Relaxed structures: MgZn2O3

One point defect at a time was put into MgZn2O3: O vacancy (next to 4 Zn); Zn vacancy (site 2 of 2); Mg-on-Zn antisite (site 2 of 2). The perfect cell has 36 atoms. Its lattice was held, and the atoms relaxed.

MgZn2O3 (P31m), relaxed in PBEsol (VASP):
{"group": "P31m", "cell": {"a": 5.633, "c": 5.178}, "sites": [["Mg", "2b", "1/3", "2/3", 0.9971], ["O", "1a", 0, 0, 0.3802], ["O", "2b", "1/3", "2/3", 0.38], ["O", "3c", 0, 0.6654, 0.8833], ["Zn", "1a", 0, 0, 0.9948], ["Zn", "3c", 0, 0.667, 0.501]]}

A neutral O vacancy (next to 4 Zn) in MgZn2O3 (P31m), 36-atom cell, relaxed in PBEsol (VASP):
{"group": "R3m", "cell": {"a": 9.757, "c": 15.534}, "sites": [["Mg", "18c", 0, 0.3331, 0.6683], ["O", "3a", 0, 0, 0.2069], ["O", "3a", 0, 0, 0.5405], ["O", "9b", 0.2178, 0.1089, 0.0364], ["O", "9b", 0.2215, 0.1108, 0.7089], ["O", "9b", 0.2218, 0.4436, 0.0394], ["O", "18c", 0.0038, 0.3367, 0.5396], ["Zn", "3a", 0, 0, 0.3354], ["Zn", "3a", 0, 0, 0.6684], ["Zn", "3a", 0, 0, 0.9857], ["Zn", "9b", 0.2009, 0.1004, 0.8377], ["Zn", "9b", 0.2208, 0.1104, 0.1646], ["Zn", "9b", 0.222, 0.4441, 0.1667]]}

A neutral Zn vacancy (site 2 of 2) in MgZn2O3 (P31m), 36-atom cell, spin-polarized, relaxed in PBEsol (VASP):
{"group": "R3m", "cell": {"a": 9.757, "c": 15.534}, "sites": [["Mg", "18c", 0.0022, 0.3338, 0.0006], ["O", "3a", 0, 0, 0.2086], ["O", "3a", 0, 0, 0.5413], ["O", "3a", 0, 0, 0.8607], ["O", "9b", 0.2117, 0.4234, 0.7097], ["O", "9b", 0.2209, 0.4419, 0.372], ["O", "9b", 0.2215, 0.1108, 0.3732], ["O", "18c", 0.0001, 0.3326, 0.2064], ["Zn", "3a", 0, 0, 0.3371], ["Zn", "3a", 0, 0, 0.671], ["Zn", "9b", 0.2184, 0.1092, 0.1635], ["Zn", "9b", 0.2218, 0.1109, 0.5004], ["Zn", "9b", 0.222, 0.111, 0.8333]]}

A neutral Mg-on-Zn antisite (site 2 of 2) in MgZn2O3 (P31m), 36-atom cell, relaxed in PBEsol (VASP):
{"group": "R3m", "cell": {"a": 9.757, "c": 15.534}, "sites": [["Mg", "3a", 0, 0, 0.0029], ["Mg", "18c", 0.001, 0.3341, 0.3345], ["O", "3a", 0, 0, 0.2051], ["O", "3a", 0, 0, 0.5399], ["O", "3a", 0, 0, 0.8751], ["O", "9b", 0.2218, 0.4436, 0.0385], ["O", "9b", 0.2219, 0.4439, 0.7051], ["O", "9b", 0.2221, 0.4442, 0.3728], ["O", "18c", 0, 0.3331, 0.5401], ["Zn", "3a", 0, 0, 0.3339], ["Zn", "3a", 0, 0, 0.6683], ["Zn", "9b", 0.221, 0.1105, 0.8335], ["Zn", "9b", 0.2216, 0.4433, 0.8326], ["Zn", "9b", 0.2218, 0.1109, 0.4993]]}
